Relaxed structures: TaNb2WCo8

One point defect at a time was put into TaNb2WCo8: Co vacancy (site 2 of 4); Nb vacancy (next to 12 Co, 1 Nb and 3 Ta). The perfect cell has 36 atoms. Its lattice was held, and the atoms relaxed.

TaNb2WCo8 (P3m1), relaxed in r2SCAN+rVV10:
{"group": "P3m1", "cell": {"a": 4.683, "c": 7.652}, "sites": [["Co", "1a", 0, 0, 0.5003], ["Co", "1a", 0, 0, 0.9994], ["Co", "3d", 0.167, 0.334, 0.2513], ["Co", "3d", 0.3364, 0.1682, 0.7492], ["Nb", "1b", "1/3", "2/3", 0.56], ["Nb", "1b", "1/3", "2/3", 0.9309], ["Ta", "1c", "2/3", "1/3", 0.0731], ["W", "1c", "2/3", "1/3", 0.4345]]}

A neutral Co vacancy (site 2 of 4) in TaNb2WCo8 (P3m1), 36-atom cell, spin-polarized, relaxed in r2SCAN:
{"group": "P31m", "cell": {"a": 8.132, "c": 7.673}, "sites": [["Co", "1a", 0, 0, 0.5002], ["Co", "2b", "1/3", "2/3", 0.0009], ["Co", "2b", "1/3", "2/3", 0.4993], ["Co", "3c", 0, 0.1654, 0.7612], ["Co", "3c", 0, 0.8338, 0.2391], ["Co", "6d", 0.1629, 0.6678, 0.2492], ["Co", "6d", 0.1641, 0.495, 0.75], ["Nb", "3c", 0, 0.3294, 0.068], ["Nb", "3c", 0, 0.333, 0.4481], ["Ta", "3c", 0, 0.6624, 0.9283], ["W", "3c", 0, 0.6668, 0.5565]]}

A neutral Co vacancy (site 2 of 4) in TaNb2WCo8 (P3m1), 36-atom cell, spin-polarized, relaxed in PBEsol:
{"group": "P31m", "cell": {"a": 8.106, "c": 7.634}, "sites": [["Co", "1a", 0, 0, 0.5003], ["Co", "2b", "1/3", "2/3", 0.0004], ["Co", "2b", "1/3", "2/3", 0.4988], ["Co", "3c", 0, 0.1641, 0.76], ["Co", "3c", 0, 0.8351, 0.2421], ["Co", "6d", 0.1649, 0.6683, 0.2503], ["Co", "6d", 0.1662, 0.4981, 0.749], ["Nb", "3c", 0, 0.3293, 0.4478], ["Nb", "3c", 0, 0.3349, 0.0691], ["Ta", "3c", 0, 0.6653, 0.926], ["W", "3c", 0, 0.6607, 0.5566]]}

A neutral Co vacancy (site 2 of 4) in TaNb2WCo8 (P3m1), 36-atom cell, spin-polarized, relaxed in r2SCAN+rVV10:
{"group": "P31m", "cell": {"a": 8.111, "c": 7.652}, "sites": [["Co", "1a", 0, 0, 0.5001], ["Co", "2b", "1/3", "2/3", 0.0009], ["Co", "2b", "1/3", "2/3", 0.4993], ["Co", "3c", 0, 0.1653, 0.7612], ["Co", "3c", 0, 0.8339, 0.2389], ["Co", "6d", 0.163, 0.668, 0.2493], ["Co", "6d", 0.1641, 0.4951, 0.75], ["Nb", "3c", 0, 0.3296, 0.0679], ["Nb", "3c", 0, 0.333, 0.4479], ["Ta", "3c", 0, 0.6625, 0.9284], ["W", "3c", 0, 0.6668, 0.5566]]}

A neutral Nb vacancy (next to 12 Co, 1 Nb and 3 Ta) in TaNb2WCo8 (P3m1), 36-atom cell, spin-polarized, relaxed in r2SCAN:
{"group": "P31m", "cell": {"a": 8.132, "c": 7.673}, "sites": [["Co", "3c", 0, 0.4942, 0.2501], ["Co", "3c", 0, 0.6635, 0.0026], ["Co", "3c", 0, 0.6644, 0.5007], ["Co", "3c", 0, 0.8372, 0.7471], ["Co", "6d", 0.1636, 0.3312, 0.2494], ["Co", "6d", 0.1677, 0.6623, 0.7514], ["Nb", "1a", 0, 0, 0.4257], ["Nb", "2b", "1/3", "2/3", 0.0581], ["Nb", "2b", "1/3", "2/3", 0.446], ["Ta", "3c", 0, 0.3087, 0.9368], ["W", "3c", 0, 0.3309, 0.5603]]}

A neutral Nb vacancy (next to 12 Co, 1 Nb and 3 Ta) in TaNb2WCo8 (P3m1), 36-atom cell, spin-polarized, relaxed in PBEsol:
{"group": "P31m", "cell": {"a": 8.106, "c": 7.634}, "sites": [["Co", "3c", 0, 0.4972, 0.2513], ["Co", "3c", 0, 0.6614, 0.0014], ["Co", "3c", 0, 0.6657, 0.4998], ["Co", "3c", 0, 0.8351, 0.7418], ["Co", "6d", 0.1661, 0.3366, 0.2514], ["Co", "6d", 0.1668, 0.6632, 0.7501], ["Nb", "1a", 0, 0, 0.411], ["Nb", "2b", "1/3", "2/3", 0.058], ["Nb", "2b", "1/3", "2/3", 0.4363], ["Ta", "3c", 0, 0.3037, 0.9407], ["W", "3c", 0, 0.3355, 0.5724]]}

A neutral Nb vacancy (next to 12 Co, 1 Nb and 3 Ta) in TaNb2WCo8 (P3m1), 36-atom cell, spin-polarized, relaxed in r2SCAN+rVV10:
{"group": "P31m", "cell": {"a": 8.111, "c": 7.652}, "sites": [["Co", "3c", 0, 0.494, 0.2496], ["Co", "3c", 0, 0.6635, 0.0024], ["Co", "3c", 0, 0.6639, 0.5006], ["Co", "3c", 0, 0.8372, 0.7468], ["Co", "6d", 0.1636, 0.3313, 0.2493], ["Co", "6d", 0.1679, 0.6625, 0.7516], ["Nb", "1a", 0, 0, 0.4249], ["Nb", "2b", "1/3", "2/3", 0.0585], ["Nb", "2b", "1/3", "2/3", 0.4458], ["Ta", "3c", 0, 0.3077, 0.9373], ["W", "3c", 0, 0.331, 0.5607]]}
